Relaxed structures: CaSc2In3

In CaSc2In3, every Ca atom was replaced by Sr or Y. Each began in the structure of CaSc2In3, and the atoms and the lattice relaxed within its symmetry.

CaSc2In3 (P4/mmm), relaxed in r2SCAN+SOC:
{"group": "P4/mmm", "cell": {"a": 3.636, "c": 10.962}, "sites": [["Ca", "1a", 0, 0, 0], ["In", "1d", 0.5, 0.5, 0.5], ["In", "2h", 0.5, 0.5, 0.1893], ["Sc", "2g", 0, 0, 0.3435]]}

SrSc2In3 (P4/mmm), relaxed in r2SCAN+SOC:
{"group": "P4/mmm", "cell": {"a": 3.683, "c": 11.306}, "sites": [["In", "1d", 0.5, 0.5, 0.5], ["In", "2h", 0.5, 0.5, 0.2041], ["Sc", "2g", 0, 0, 0.3506], ["Sr", "1a", 0, 0, 0]]}

YSc2In3 (P4/mmm), relaxed in PBEsol:
{"group": "P4/mmm", "cell": {"a": 3.579, "c": 10.719}, "sites": [["In", "1d", 0.5, 0.5, 0.5], ["In", "2h", 0.5, 0.5, 0.1834], ["Sc", "2g", 0, 0, 0.3417], ["Y", "1a", 0, 0, 0]]}

YSc2In3 (P4/mmm), relaxed in r2SCAN+SOC:
{"group": "P4/mmm", "cell": {"a": 3.623, "c": 10.811}, "sites": [["In", "1d", 0.5, 0.5, 0.5], ["In", "2h", 0.5, 0.5, 0.184], ["Sc", "2g", 0, 0, 0.342], ["Y", "1a", 0, 0, 0]]}

SrSc2In3 (P4/mmm), held on the lattice of CaSc2In3, relaxed in r2SCAN:
{"group": "P4/mmm", "cell": {"a": 3.64, "c": 10.947}, "sites": [["In", "1d", 0.5, 0.5, 0.5], ["In", "2h", 0.5, 0.5, 0.2017], ["Sc", "2g", 0, 0, 0.3489], ["Sr", "1a", 0, 0, 0]]}

SrSc2In3 (P4/mmm), held on the lattice of CaSc2In3, relaxed in PBEsol:
{"group": "P4/mmm", "cell": {"a": 3.577, "c": 10.959}, "sites": [["In", "1d", 0.5, 0.5, 0.5], ["In", "2h", 0.5, 0.5, 0.2006], ["Sc", "2g", 0, 0, 0.3492], ["Sr", "1a", 0, 0, 0]]}

SrSc2In3 (P4/mmm), held on the lattice of CaSc2In3, relaxed in r2SCAN+SOC:
{"group": "P4/mmm", "cell": {"a": 3.637, "c": 10.953}, "sites": [["In", "1d", 0.5, 0.5, 0.5], ["In", "2h", 0.5, 0.5, 0.2018], ["Sc", "2g", 0, 0, 0.3489], ["Sr", "1a", 0, 0, 0]]}
